Relaxed structures: ScCuO2

The amount of W in ScCuO2 was varied, by putting it in place of one Sc atom in cells of 32 and 16 atoms. In each cell the atoms and the lattice relaxed.

ScCuO2 (P63/mmc), relaxed in WC (ABINIT):
{"group": "P6_3/mmc", "cell": {"a": 3.202, "c": 11.286}, "sites": [["Cu", "2c", "1/3", "2/3", 0.25], ["O", "4f", "1/3", "2/3", 0.0894], ["Sc", "2a", 0, 0, 0]]}

ScCuO2 (P63/mmc), relaxed in LDA+U (SIESTA):
{"group": "P6_3/mmc", "cell": {"a": 3.163, "c": 11.285}, "sites": [["Cu", "2c", "1/3", "2/3", 0.25], ["O", "4f", "1/3", "2/3", 0.0892], ["Sc", "2a", 0, 0, 0]]}

W substituting for Sc in ScCuO2 (P63/mmc), 12.5% W, spin-polarized, relaxed in r2SCAN (VASP):
{"group": "P-3m1", "cell": {"a": 6.439, "c": 11.428}, "sites": [["Cu", "2d", "1/3", "2/3", 0.7501], ["Cu", "6i", 0.1653, 0.3306, 0.2507], ["O", "2d", "1/3", "2/3", 0.5897], ["O", "2d", "1/3", "2/3", 0.9106], ["O", "6i", 0.1666, 0.3332, 0.4106], ["O", "6i", 0.1674, 0.3347, 0.0903], ["Sc", "1b", 0, 0, 0.5], ["Sc", "3e", 0, 0.5, 0], ["Sc", "3f", 0, 0.5, 0.5], ["W", "1a", 0, 0, 0]]}

W substituting for Sc in ScCuO2 (P63/mmc), 12.5% W, spin-polarized, relaxed in PBEsol (VASP):
{"group": "P-3m1", "cell": {"a": 6.385, "c": 11.388}, "sites": [["Cu", "2d", "1/3", "2/3", 0.7505], ["Cu", "6i", 0.1652, 0.3303, 0.2511], ["O", "2d", "1/3", "2/3", 0.5902], ["O", "2d", "1/3", "2/3", 0.9112], ["O", "6i", 0.1657, 0.3314, 0.0911], ["O", "6i", 0.1667, 0.3333, 0.4106], ["Sc", "1b", 0, 0, 0.5], ["Sc", "3e", 0, 0.5, 0], ["Sc", "3f", 0, 0.5, 0.5], ["W", "1a", 0, 0, 0]]}

W substituting for Sc in ScCuO2 (P63/mmc), 12.5% W, spin-polarized, relaxed in HSE06 (VASP):
{"group": "P-3m1", "cell": {"a": 6.455, "c": 11.419}, "sites": [["Cu", "2d", "1/3", "2/3", 0.75], ["Cu", "6i", 0.1655, 0.3311, 0.2504], ["O", "2d", "1/3", "2/3", 0.5889], ["O", "2d", "1/3", "2/3", 0.9111], ["O", "6i", 0.1666, 0.3331, 0.4112], ["O", "6i", 0.1678, 0.3356, 0.0893], ["Sc", "1b", 0, 0, 0.5], ["Sc", "3e", 0, 0.5, 0], ["Sc", "3f", 0, 0.5, 0.5], ["W", "1a", 0, 0, 0]]}

W substituting for Sc in ScCuO2 (P63/mmc), 12.5% W, spin-polarized, relaxed in LDA+U (SIESTA):
{"group": "P-3m1", "cell": {"a": 6.29, "c": 11.37}, "sites": [["Cu", "2d", "1/3", "2/3", 0.7506], ["Cu", "6i", 0.165, 0.33, 0.2514], ["O", "2d", "1/3", "2/3", 0.59], ["O", "2d", "1/3", "2/3", 0.9118], ["O", "6i", 0.1652, 0.3304, 0.0913], ["O", "6i", 0.1666, 0.3333, 0.411], ["Sc", "1b", 0, 0, 0.5], ["Sc", "3e", 0, 0.5, 0], ["Sc", "3f", 0, 0.5, 0.5], ["W", "1a", 0, 0, 0]]}

W substituting for Sc in ScCuO2 (P63/mmc), 25% W, relaxed in r2SCAN (VASP):
16
Lattice="3.1082 0 0 -1.5541 2.6918 0 0 0 23.6185" pbc="T T T"
W 0 0 0
O 0 1.795 1.235
Cu 0 1.795 3.086
O 0 1.795 4.927
Sc 0 0 5.999
O 1.554 0.897 7.07
Cu 1.554 0.897 8.904
O 1.554 0.897 10.738
Sc 0 0 11.809
O 0 1.795 12.88
Cu 0 1.795 14.714
O 0 1.795 16.549
Sc 0 0 17.62
O 1.554 0.897 18.692
Cu 1.554 0.897 20.533
O 1.554 0.897 22.383

W substituting for Sc in ScCuO2 (P63/mmc), 25% W, relaxed in PBEsol (VASP):
16
Lattice="3.0836 0 0 -1.5418 2.6705 0 0 0 23.5314" pbc="T T T"
W 0 0 0
O 0 1.78 1.238
Cu 0 1.78 3.083
O 0 1.78 4.913
Sc 0 0 5.983
O 1.542 0.89 7.052
Cu 1.542 0.89 8.875
O 1.542 0.89 10.697
Sc 0 0 11.766
O 0 1.78 12.835
Cu 0 1.78 14.657
O 0 1.78 16.479
Sc 0 0 17.548
O 1.542 0.89 18.619
Cu 1.542 0.89 20.448
O 1.542 0.89 22.293

W substituting for Sc in ScCuO2 (P63/mmc), 25% W, relaxed in HSE06 (VASP):
16
Lattice="3.1187 0 0 -1.5594 2.7009 0 0 0 23.5468" pbc="T T T"
W 0 0 0
O 0 1.801 1.206
Cu 0 1.801 3.066
O 0 1.801 4.912
Sc 0 0 5.972
O 1.559 0.9 7.031
Cu 1.559 0.9 8.872
O 1.559 0.9 10.714
Sc 0 0 11.773
O 0 1.801 12.833
Cu 0 1.801 14.674
O 0 1.801 16.516
Sc 0 0 17.575
O 1.559 0.9 18.635
Cu 1.559 0.9 20.481
O 1.559 0.9 22.341

W substituting for Sc in ScCuO2 (P63/mmc), 25% W, relaxed in LDA+U (SIESTA):
16
Lattice="3.0454 0 0 -1.5227 2.6374 0 0 0 23.4333" pbc="T T T"
W 0 0 0
O 0 1.758 1.228
Cu 0 1.758 3.071
O 0 1.758 4.898
Sc 0 0 5.959
O 1.523 0.879 7.019
Cu 1.523 0.879 8.838
O 1.523 0.879 10.657
Sc 0 0 11.717
O 0 1.758 12.777
Cu 0 1.758 14.596
O 0 1.758 16.415
Sc 0 0 17.474
O 1.523 0.879 18.536
Cu 1.523 0.879 20.362
O 1.523 0.879 22.205
